Relaxed structures: Co2HfGe2

In Co2HfGe2, every Co atom was replaced by Ru, Pd or Pt. Each began in the structure of Co2HfGe2, and the atoms and the lattice relaxed within its symmetry.

Co2HfGe2 (I4/mmm), relaxed in mBEEF (VASP):
{"group": "I4/mmm", "cell": {"a": 3.737, "c": 9.86}, "sites": [["Co", "4d", 0, 0.5, 0.25], ["Ge", "4e", 0, 0, 0.3784], ["Hf", "2a", 0, 0, 0]]}

Co2HfGe2 (I4/mmm), relaxed in HSE12s (our DFT code):
{"group": "I4/mmm", "cell": {"a": 3.782, "c": 9.798}, "sites": [["Co", "4d", 0, 0.5, 0.25], ["Ge", "4e", 0, 0, 0.3767], ["Hf", "2a", 0, 0, 0]]}

Co2HfGe2 (I4/mmm), relaxed in HSE06 (our DFT code):
{"group": "I4/mmm", "cell": {"a": 3.777, "c": 9.872}, "sites": [["Co", "4d", 0, 0.5, 0.25], ["Ge", "4e", 0, 0, 0.3776], ["Hf", "2a", 0, 0, 0]]}

Ru2HfGe2 (I4/mmm), unstable to distortion according to a learned potential, relaxed in mBEEF (VASP):
{"group": "I4/mmm", "cell": {"a": 4.13, "c": 9.408}, "sites": [["Ge", "4e", 0, 0, 0.3736], ["Hf", "2a", 0, 0, 0], ["Ru", "4d", 0, 0.5, 0.25]]}

Ru2HfGe2 (I4/mmm), unstable to distortion according to a learned potential, relaxed in HSE12s (our DFT code):
{"group": "I4/mmm", "cell": {"a": 4.153, "c": 9.403}, "sites": [["Ge", "4e", 0, 0, 0.3728], ["Hf", "2a", 0, 0, 0], ["Ru", "4d", 0, 0.5, 0.25]]}

Ru2HfGe2 (I4/mmm), unstable to distortion according to a learned potential, relaxed in HSE06 (our DFT code):
{"group": "I4/mmm", "cell": {"a": 4.158, "c": 9.44}, "sites": [["Ge", "4e", 0, 0, 0.3733], ["Hf", "2a", 0, 0, 0], ["Ru", "4d", 0, 0.5, 0.25]]}

Pd2HfGe2 (I4/mmm), unstable to distortion according to a learned potential, relaxed in mBEEF (VASP):
{"group": "I4/mmm", "cell": {"a": 3.979, "c": 10.358}, "sites": [["Ge", "4e", 0, 0, 0.3866], ["Hf", "2a", 0, 0, 0], ["Pd", "4d", 0, 0.5, 0.25]]}

Pd2HfGe2 (I4/mmm), unstable to distortion according to a learned potential, relaxed in HSE12s (our DFT code):
{"group": "I4/mmm", "cell": {"a": 3.994, "c": 10.465}, "sites": [["Ge", "4e", 0, 0, 0.3874], ["Hf", "2a", 0, 0, 0], ["Pd", "4d", 0, 0.5, 0.25]]}

Pd2HfGe2 (I4/mmm), unstable to distortion according to a learned potential, relaxed in HSE06 (our DFT code):
{"group": "I4/mmm", "cell": {"a": 4.001, "c": 10.471}, "sites": [["Ge", "4e", 0, 0, 0.3875], ["Hf", "2a", 0, 0, 0], ["Pd", "4d", 0, 0.5, 0.25]]}

Pt2HfGe2 (I4/mmm), unstable to distortion according to a learned potential, relaxed in mBEEF (VASP):
{"group": "I4/mmm", "cell": {"a": 4.148, "c": 9.739}, "sites": [["Ge", "4e", 0, 0, 0.3818], ["Hf", "2a", 0, 0, 0], ["Pt", "4d", 0, 0.5, 0.25]]}

Pt2HfGe2 (I4/mmm), unstable to distortion according to a learned potential, relaxed in HSE12s (our DFT code):
{"group": "I4/mmm", "cell": {"a": 4.229, "c": 9.663}, "sites": [["Ge", "4e", 0, 0, 0.3794], ["Hf", "2a", 0, 0, 0], ["Pt", "4d", 0, 0.5, 0.25]]}

Pt2HfGe2 (I4/mmm), unstable to distortion according to a learned potential, relaxed in HSE06 (our DFT code):
{"group": "I4/mmm", "cell": {"a": 4.24, "c": 9.662}, "sites": [["Ge", "4e", 0, 0, 0.3794], ["Hf", "2a", 0, 0, 0], ["Pt", "4d", 0, 0.5, 0.25]]}

Ru2HfGe2 (I4/mmm), held on the lattice of Co2HfGe2, relaxed in r2SCAN (our DFT code):
{"group": "I4/mmm", "cell": {"a": 3.775, "c": 9.94}, "sites": [["Ge", "4e", 0, 0, 0.3866], ["Hf", "2a", 0, 0, 0], ["Ru", "4d", 0, 0.5, 0.25]]}

Ru2HfGe2 (I4/mmm), held on the lattice of Co2HfGe2, relaxed in PBEsol (our DFT code):
{"group": "I4/mmm", "cell": {"a": 3.762, "c": 9.904}, "sites": [["Ge", "4e", 0, 0, 0.3871], ["Hf", "2a", 0, 0, 0], ["Ru", "4d", 0, 0.5, 0.25]]}

Ru2HfGe2 (I4/mmm), held on the lattice of Co2HfGe2, relaxed in mBEEF (VASP):
{"group": "I4/mmm", "cell": {"a": 3.737, "c": 9.86}, "sites": [["Ge", "4e", 0, 0, 0.3866], ["Hf", "2a", 0, 0, 0], ["Ru", "4d", 0, 0.5, 0.25]]}

Ru2HfGe2 (I4/mmm), held on the lattice of Co2HfGe2, relaxed in HSE12s (our DFT code):
{"group": "I4/mmm", "cell": {"a": 3.782, "c": 9.798}, "sites": [["Ge", "4e", 0, 0, 0.3838], ["Hf", "2a", 0, 0, 0], ["Ru", "4d", 0, 0.5, 0.25]]}

Ru2HfGe2 (I4/mmm), held on the lattice of Co2HfGe2, relaxed in HSE06 (our DFT code):
{"group": "I4/mmm", "cell": {"a": 3.776, "c": 9.874}, "sites": [["Ge", "4e", 0, 0, 0.3849], ["Hf", "2a", 0, 0, 0], ["Ru", "4d", 0, 0.5, 0.25]]}
